Computed properties of InGaSb2Se2Te4 (Pm)

This crystal was built from InSbSeTe2 (R3m; itself made from Sb2Te3 by substitution) by replacing 50% of the In by Ga in an ordered pattern.

How was it computed?
Our DFT code relaxed the cell in rVV10, with our DFT code's soft PAW datasets, plane waves to 420 eV, Gaussian smearing of 0.1 eV. A copy was also relaxed with r2SCAN+D3(BJ) (VASP).

Computing times, on virtual CPUs of a shared AMD EPYC server
Method | k-points | One run
rVV10 (our DFT code) | 11×7×5 | 2.4 min on 2 CPUs
r2SCAN+D3(BJ) (VASP) | 11×7×5 | not given
HSE06+D3(BJ) (our DFT code) | 10×7×5 | 2.2 min on 16 CPUs
HISS (our DFT code) | 10×7×5 | 1.9 min on 16 CPUs
One run is the wall time to compute the 10-atom cell from scratch, at fixed geometry with those k-points, plus any analysis of its bands, orbitals and charges, which differs between methods.

The density of states is a broadened average over interpolated bands, and can be 20% or more from the value at the Fermi level itself. The k-mesh alone changes the proportions of a cell here by 25.8%, so axial ratios and single lattice constants are uncertain by about that much. The geometry comes from the rVV10 functional, which tends to make lattice constants too large, by up to about 3%.

Where are the atoms?
data_InGaSb2Se2Te4
_symmetry_space_group_name_H-M 'Pm'
_symmetry_Int_Tables_number 6
_cell_length_a 7.368
_cell_length_b 4.16
_cell_length_c 10.081
_cell_angle_alpha 90
_cell_angle_beta 101.11
_cell_angle_gamma 90
loop_
_atom_site_label
_atom_site_fract_x
_atom_site_fract_y
_atom_site_fract_z
Se1 0.7901 0 0.3405
Se2 0.2775 0.5 0.3523
Ga1 0.9383 0.5 0.2307
In1 0.411 0 0.2092
Sb1 0.1061 0.5 0.8165
Sb2 0.599 0 0.7844
Te1 0.2073 0 0.6286
Te2 0.7139 0.5 0.6093
Te3 0.9744 0 0.0231
Te4 0.4824 0.5 0.0056

What does the calculation predict?
Property | Method and value
Formation energy (eV/atom) | rVV10 gives −0.203, r2SCAN+D3(BJ) gives −0.276
Volume per atom (Å³) | rVV10 gives 30.32, r2SCAN+D3(BJ) gives 28.94
Density of states within 0.4 eV of E_F (states/eV per atom) | rVV10 gives 0.29, r2SCAN+D3(BJ) gives 0.21

It has no band gap in rVV10.